Relaxed structures: Fe3Sn

One point defect at a time was put into Fe3Sn: Fe vacancy (next to 4 Fe and 4 Sn); Sn vacancy. The perfect cell has 32 atoms. Its lattice was held, and the atoms relaxed.

A neutral Fe vacancy (next to 4 Fe and 4 Sn) in Fe3Sn (Fm-3m), 32-atom cell, spin-polarized, relaxed in PBEsol (VASP):
{"group": "F-43m", "cell": {"a": 11.828}, "sites": [["Fe", "4b", 0, 0, 0.5], ["Fe", "4c", 0.25, 0.25, 0.25], ["Fe", "4d", 0.25, 0.25, 0.75], ["Fe", "16e", 0.126, 0.126, 0.374], ["Fe", "16e", 0.1271, 0.1271, 0.8729], ["Fe", "24f", 0, 0, 0.2553], ["Fe", "24g", 0.0054, 0.25, 0.25], ["Sn", "16e", 0.1148, 0.1148, 0.1148], ["Sn", "16e", 0.1256, 0.1256, 0.6256]]}

A neutral Sn vacancy in Fe3Sn (Fm-3m), 32-atom cell, spin-polarized, relaxed in PBEsol (VASP):
{"group": "F-43m", "cell": {"a": 11.828}, "sites": [["Fe", "4c", 0.25, 0.25, 0.25], ["Fe", "4d", 0.25, 0.25, 0.75], ["Fe", "16e", 0.082, 0.082, 0.082], ["Fe", "16e", 0.1197, 0.1197, 0.8803], ["Fe", "16e", 0.1239, 0.1239, 0.3761], ["Fe", "16e", 0.1281, 0.1281, 0.6281], ["Fe", "24f", 0, 0, 0.2589], ["Sn", "4b", 0, 0, 0.5], ["Sn", "24g", 0.008, 0.25, 0.25]]}
